Relaxed structures: Hf2Se3S

Sheets with different numbers of (100) layers were taken from layered Hf2Se3S, stacked as in the bulk. Indices refer to the conventional cell of the ordered crystal (Cm). On the hexagonal axes of the simpler crystal in which S and Se aren't told apart, (100) is of the type {0001}. Each sheet stands free in vacuum, and its atoms and in-plane lattice relaxed.

A sheet of Hf2Se3S (Cm), 1 layer, relaxed in PBE+D3(BJ) (GPAW):
6
Lattice="3.7041 0 0 0 6.4007 0 0 0 16.2017" pbc="T T F"
Se 1.852 1.058 6.496
Se 0 4.273 6.505
Hf 0 0.014 8.109
Hf 1.852 3.187 8.118
S 0 2.138 9.51
Se 1.852 5.332 9.71

A sheet of Hf2Se3S (Cm), 2 layers, relaxed in PBE+D3(BJ) (GPAW):
12
Lattice="3.6971 0 0 0 6.389 0 0 0 22.2249" pbc="T T F"
Se 1.849 1.058 6.476
Se 0 4.261 6.492
Hf 0 0.015 8.091
Hf 1.849 3.177 8.108
S 0 2.13 9.505
Se 1.849 5.325 9.687
Se 1.849 1.08 12.539
Se 0 4.247 12.538
Hf 0 6.379 14.148
Hf 1.849 3.212 14.153
S 1.849 5.335 15.546
Se 0 2.126 15.754

A sheet of Hf2Se3S (Cm), 3 layers, relaxed in PBE+D3(BJ) (GPAW):
18
Lattice="3.6948 0 0 0 6.3852 0 0 0 28.2481" pbc="T T F"
Se 1.847 1.059 6.474
Se 0 4.259 6.49
Hf 0 0.016 8.09
Hf 1.847 3.176 8.107
S 0 2.129 9.505
Se 1.847 5.323 9.686
Se 1.847 1.075 12.527
Se 0 4.246 12.52
Hf 1.847 3.211 14.135
Hf 0 6.371 14.137
S 1.847 5.328 15.539
Se 0 2.127 15.727
Se 1.847 1.052 18.562
Se 0 4.274 18.562
Hf 0 0.019 20.178
Hf 1.847 3.185 20.172
S 0 2.141 21.571
Se 1.847 5.319 21.779
